Relaxed structures: Sb6STe8

Biaxial strain was applied to a sheet of Sb6STe8 in its plane. Positive strain is tensile. Only the atoms relaxed in the strained cells.

A sheet of Sb6STe8, relaxed in PBEsol (VASP):
15
Lattice="4.1911 0 0 -2.0955 10.9152 0 0 0 20.3912" pbc="T T F"
Te 0 9.734 6.549
Te 2.096 6.166 6.563
Te 0 2.263 6.722
Sb 0 4.838 8.224
Sb 2.096 8.562 8.285
Sb 2.096 1.095 8.483
S 0 0 10.196
Te 2.096 3.658 10.2
Te 0 7.257 10.191
Sb 0 9.82 11.909
Sb 0 2.353 12.106
Sb 2.096 6.078 12.167
Te 2.096 8.652 13.669
Te 2.096 1.181 13.842
Te 0 4.749 13.828

A sheet of Sb6STe8, +0.8% biaxial strain in its plane, relaxed in PBEsol (VASP):
15
Lattice="4.2252 0 0 -2.1126 11.0017 0 0 0 20.3912" pbc="T T F"
Te 2.113 6.222 6.593
Te 0 9.81 6.586
Te 0 2.281 6.748
Sb 0 4.881 8.239
Sb 2.113 8.63 8.309
Sb 2.113 1.105 8.494
S 0 0 10.196
Te 2.113 3.693 10.198
Te 0 7.309 10.194
Sb 0 9.896 11.897
Sb 0 2.372 12.082
Sb 2.113 6.121 12.152
Te 2.113 8.721 13.643
Te 2.113 1.192 13.805
Te 0 4.779 13.799

A sheet of Sb6STe8, +1.6% biaxial strain in its plane, relaxed in PBEsol (VASP):
15
Lattice="4.2588 0 0 -2.1294 11.089 0 0 0 20.3912" pbc="T T F"
Te 2.129 6.284 6.622
Te 0 9.887 6.626
Te 0 2.297 6.774
Sb 0 4.926 8.251
Sb 2.129 8.701 8.337
Sb 2.129 1.116 8.505
S 0 0 10.196
Te 2.129 3.73 10.194
Te 0 7.359 10.197
Sb 0 9.973 11.887
Sb 0 2.388 12.054
Sb 2.129 6.163 12.14
Te 2.129 8.792 13.618
Te 2.129 1.202 13.765
Te 0 4.805 13.769

A sheet of Sb6STe8, +2.4% biaxial strain in its plane, relaxed in PBEsol (VASP):
15
Lattice="4.2923 0 0 -2.1462 11.1764 0 0 0 20.3912" pbc="T T F"
Te 2.146 6.345 6.652
Te 0 9.964 6.665
Te 0 2.312 6.801
Sb 0 4.972 8.265
Sb 2.146 8.77 8.362
Sb 2.146 1.126 8.517
S 0 0 10.196
Te 2.146 3.767 10.19
Te 0 7.409 10.202
Sb 0 10.051 11.874
Sb 0 2.406 12.029
Sb 2.146 6.204 12.126
Te 2.146 8.864 13.59
Te 2.146 1.212 13.726
Te 0 4.831 13.74
